Relaxed structures: HfMn

In HfMn, one Hf atom in 12 was replaced by Ti, Y or Ta. All runs used one cell of 24 atoms, in which the atoms and the lattice relaxed.

Ti substituting for Hf in HfMn (Fd-3m), 1 in 12, spin-polarized, relaxed in r2SCAN (doubtful):
{"group": "Imm2", "cell": {"a": 8.38, "b": 8.409, "c": 11.907}, "sites": [["Hf", "2a", 0, 0, 0.1937], ["Hf", "2a", 0, 0, 0.8071], ["Hf", "2b", 0, 0.5, 0.4455], ["Hf", "8e", 0.1906, 0.309, 0.2494], ["Hf", "8e", 0.1917, 0.1954, 0.0005], ["Mn", "4c", 0.1632, 0.5, 0.6692], ["Mn", "4c", 0.1639, 0, 0.5802], ["Mn", "4c", 0.2498, 0, 0.3749], ["Mn", "4d", 0, 0.1628, 0.4194], ["Mn", "4d", 0, 0.2496, 0.6254], ["Mn", "4d", 0, 0.339, 0.8319], ["Ti", "2b", 0, 0.5, 0.0523]]}

Ti substituting for Hf in HfMn (Fd-3m), 1 in 12, spin-polarized, relaxed in PBEsol (doubtful):
{"group": "Imm2", "cell": {"a": 8.038, "b": 8.076, "c": 11.432}, "sites": [["Hf", "2a", 0, 0, 0.1986], ["Hf", "2a", 0, 0, 0.8011], ["Hf", "2b", 0, 0.5, 0.5499], ["Hf", "8e", 0.1955, 0.201, 0.9998], ["Hf", "8e", 0.1957, 0.3039, 0.7509], ["Mn", "4c", 0.1507, 0.5, 0.3242], ["Mn", "4c", 0.1546, 0, 0.4243], ["Mn", "4c", 0.2488, 0.5, 0.1246], ["Mn", "4d", 0, 0.1505, 0.5745], ["Mn", "4d", 0, 0.2487, 0.3752], ["Mn", "4d", 0, 0.3485, 0.1734], ["Ti", "2b", 0, 0.5, 0.9549]]}

Y substituting for Hf in HfMn (Fd-3m), 1 in 12, spin-polarized, relaxed in r2SCAN (doubtful):
{"group": "Imm2", "cell": {"a": 8.478, "b": 8.524, "c": 11.993}, "sites": [["Hf", "2a", 0, 0, 0.19], ["Hf", "2a", 0, 0, 0.8087], ["Hf", "2b", 0, 0.5, 0.9407], ["Hf", "8e", 0.1898, 0.1962, 0], ["Hf", "8e", 0.1958, 0.3036, 0.7525], ["Mn", "4c", 0.1623, 0, 0.4188], ["Mn", "4c", 0.1638, 0.5, 0.3287], ["Mn", "4c", 0.2493, 0.5, 0.1244], ["Mn", "4d", 0, 0.1577, 0.5817], ["Mn", "4d", 0, 0.2473, 0.3727], ["Mn", "4d", 0, 0.3376, 0.1684], ["Y", "2b", 0, 0.5, 0.5613]]}

Y substituting for Hf in HfMn (Fd-3m), 1 in 12, spin-polarized, relaxed in PBEsol (doubtful):
{"group": "Imm2", "cell": {"a": 8.084, "b": 8.196, "c": 11.489}, "sites": [["Hf", "2a", 0, 0, 0.1954], ["Hf", "2a", 0, 0, 0.8041], ["Hf", "2b", 0, 0.5, 0.9463], ["Hf", "8e", 0.1967, 0.2016, 0.0003], ["Hf", "8e", 0.2024, 0.2977, 0.7525], ["Mn", "4c", 0.1498, 0.5, 0.3234], ["Mn", "4c", 0.1523, 0, 0.4221], ["Mn", "4c", 0.2499, 0.5, 0.125], ["Mn", "4d", 0, 0.1449, 0.5745], ["Mn", "4d", 0, 0.2482, 0.3741], ["Mn", "4d", 0, 0.349, 0.1722], ["Y", "2b", 0, 0.5, 0.5606]]}

Ta substituting for Hf in HfMn (Fd-3m), 1 in 12, spin-polarized, relaxed in r2SCAN (doubtful):
{"group": "Imm2", "cell": {"a": 8.372, "b": 8.384, "c": 11.917}, "sites": [["Hf", "2a", 0, 0, 0.1956], ["Hf", "2a", 0, 0, 0.8055], ["Hf", "2b", 0, 0.5, 0.4467], ["Hf", "8e", 0.1901, 0.3094, 0.2486], ["Hf", "8e", 0.1912, 0.1962, 0.0002], ["Mn", "4c", 0.162, 0.5, 0.6697], ["Mn", "4c", 0.1629, 0, 0.5811], ["Mn", "4c", 0.2486, 0.5, 0.8764], ["Mn", "4d", 0, 0.1622, 0.4197], ["Mn", "4d", 0, 0.249, 0.6259], ["Mn", "4d", 0, 0.3378, 0.8311], ["Ta", "2b", 0, 0.5, 0.0491]]}

Ta substituting for Hf in HfMn (Fd-3m), 1 in 12, spin-polarized, relaxed in PBEsol:
{"group": "Imm2", "cell": {"a": 8.029, "b": 8.096, "c": 11.445}, "sites": [["Hf", "2a", 0, 0, 0.1993], ["Hf", "2a", 0, 0, 0.7998], ["Hf", "2b", 0, 0.5, 0.5503], ["Hf", "8e", 0.1959, 0.3038, 0.7512], ["Hf", "8e", 0.196, 0.1996, 0.9997], ["Mn", "4c", 0.1501, 0.5, 0.3241], ["Mn", "4c", 0.1544, 0, 0.4241], ["Mn", "4c", 0.2489, 0.5, 0.1249], ["Mn", "4d", 0, 0.1499, 0.574], ["Mn", "4d", 0, 0.2488, 0.3753], ["Mn", "4d", 0, 0.3482, 0.174], ["Ta", "2b", 0, 0.5, 0.9544]]}
